Relaxed structures: VSe2

Sheets with different numbers of (0001) layers were taken from layered VSe2, stacked as in the bulk. Each sheet stands free in vacuum, and its atoms and in-plane lattice relaxed.

VSe2 (P63/mmc), spin-polarized, relaxed in rVV10 (VASP):
{"group": "P6_3/mmc", "cell": {"a": 3.392, "c": 12.591}, "sites": [["Se", "4f", "1/3", "2/3", 0.1227], ["V", "2b", 0, 0, 0.25]]}

VSe2 (P63/mmc), spin-polarized, relaxed in r2SCAN+D3(BJ)-ATM (our DFT code):
{"group": "P6_3/mmc", "cell": {"a": 3.336, "c": 12.797}, "sites": [["Se", "4f", "1/3", "2/3", 0.1266], ["V", "2b", 0, 0, 0.25]]}

A sheet of VSe2 (P63/mmc), 1 layer, spin-polarized, relaxed in rVV10 (VASP):
3
Lattice="3.3756 0 0 -1.6878 2.9234 0 0 0 16.199" pbc="T T F"
Se 1.688 0.974 6.485
V 0 0 8.099
Se 1.688 0.974 9.714

A sheet of VSe2 (P63/mmc), 1 layer, spin-polarized, relaxed in r2SCAN+D3(BJ)-ATM (our DFT code):
3
Lattice="3.3307 0 0 -1.6654 2.8845 0 0 0 16.199" pbc="T T F"
Se 1.665 0.961 6.517
V 0 0 8.099
Se 1.665 0.961 9.682

A sheet of VSe2 (P63/mmc), 2 layers, spin-polarized, relaxed in rVV10 (VASP):
6
Lattice="3.3806 0 0 -1.6903 2.9277 0 0 0 22.4848" pbc="T T F"
Se 1.69 0.976 6.449
V 0 0 8.065
Se 1.69 0.976 9.669
Se 0 1.952 12.816
V 0 0 14.419
Se 0 1.952 16.036

A sheet of VSe2 (P63/mmc), 2 layers, spin-polarized, relaxed in r2SCAN+D3(BJ)-ATM (our DFT code):
6
Lattice="3.3335 0 0 -1.6668 2.8869 0 0 0 22.4848" pbc="T T F"
Se 1.667 0.962 6.456
V 0 0 8.04
Se 1.667 0.962 9.618
Se 0 1.925 12.867
V 0 0 14.445
Se 0 1.925 16.029

A sheet of VSe2 (P63/mmc), 3 layers, spin-polarized, relaxed in rVV10 (VASP):
9
Lattice="3.3835 0 0 -1.6918 2.9302 0 0 0 28.7707" pbc="T T F"
Se 1.692 0.977 6.424
V 0 0 8.041
Se 1.692 0.977 9.643
Se 0 1.953 12.779
V 0 0 14.385
Se 0 1.953 15.992
Se 1.692 0.977 19.128
V 0 0 20.73
Se 1.692 0.977 22.347

A sheet of VSe2 (P63/mmc), 3 layers, spin-polarized, relaxed in r2SCAN+D3(BJ)-ATM (our DFT code):
9
Lattice="3.3343 0 0 -1.6672 2.8876 0 0 0 28.7707" pbc="T T F"
Se 1.667 0.963 6.402
V 0 0 7.986
Se 1.667 0.963 9.564
Se 0 1.925 12.806
V 0 0 14.385
Se 0 1.925 15.965
Se 1.667 0.963 19.207
V 0 0 20.785
Se 1.667 0.963 22.368
